Computed properties of Sc3Au2CuZn3 (P-62m)

The starting structure is a calculated one from the Open Quantum Materials Database.

r2SCAN: meta-GGA DFT (our DFT code), gave the structure
HSE06: hybrid DFT (our DFT code), at the r2SCAN geometry
PBEsol: plane-wave DFT (our DFT code), relaxed for itself
PET-OMat-S: machine-learned potential, relaxed for itself

Computing times, on virtual CPUs of a shared AMD EPYC server
Method | k-points | One run
r2SCAN (our DFT code) | 6×6×9 | 87 s on 1 CPU
r2SCAN (VASP) | 6×6×9 | not given
PBEsol (our DFT code) | 6×6×9 | 35 s on 1 CPU
SCAN+rVV10 (VASP) | 6×6×9 | not given
r2SCAN+SOC (our DFT code) | 6×6×9 | 2.7 min on 4 CPUs
HSE06 (our DFT code) | 6×6×9 | 95 s on 8 CPUs
PET-OMat-S | n/a | under 1 s on 1 CPU
One run is the wall time to compute the 9-atom cell from scratch, at fixed geometry with those k-points, plus any analysis of its bands, orbitals and charges, which differs between methods.

HSE06 tends to make a metal's bands too wide and its moments too large, so a GGA is often nearer to measurement. The density of states is a broadened average over interpolated bands, and can be 20% or more from the value at the Fermi level itself.

The crystal is hexagonal (P-62m). Its primitive cell in JSON:
{"lattice_angstrom": [[7.0521, 0.0, 0.0], [-3.526, 6.1073, 0.0], [0.0, 0.0, 3.6377]], "species": ["Sc", "Sc", "Sc", "Cu", "Zn", "Zn", "Zn", "Au", "Au"], "fractional": [[0.0, 0.5993, 0.0], [0.5993, 0.0, 0.0], [0.4007, 0.4007, 0.0], [0.0, 0.0, 0.0], [0.0, 0.2417, 0.5], [0.2417, 0.0, 0.5], [0.7583, 0.7583, 0.5], [0.6667, 0.3333, 0.5], [0.3333, 0.6667, 0.5]]}

Formation energy (eV/atom): r2SCAN gives −0.591, PBEsol gives −0.558, PET-OMat-S gives −0.559
Volume per atom (Å³): r2SCAN gives 17.41, PBEsol gives 17.03, PET-OMat-S gives 17.77
Bulk modulus (GPa): PBEsol gives 108, PET-OMat-S gives 92
Density of states at E_F (states/eV per atom): r2SCAN gives 0.58, HSE06 gives 0.48, PBEsol gives 0.63
Highest phonon at Γ (cm⁻¹): PBEsol gives 237, PET-OMat-S gives 224

It has no band gap in r2SCAN. It has none in HSE06 either.

At 0 K, PBEsol finds no imaginary vibration at the zone centre.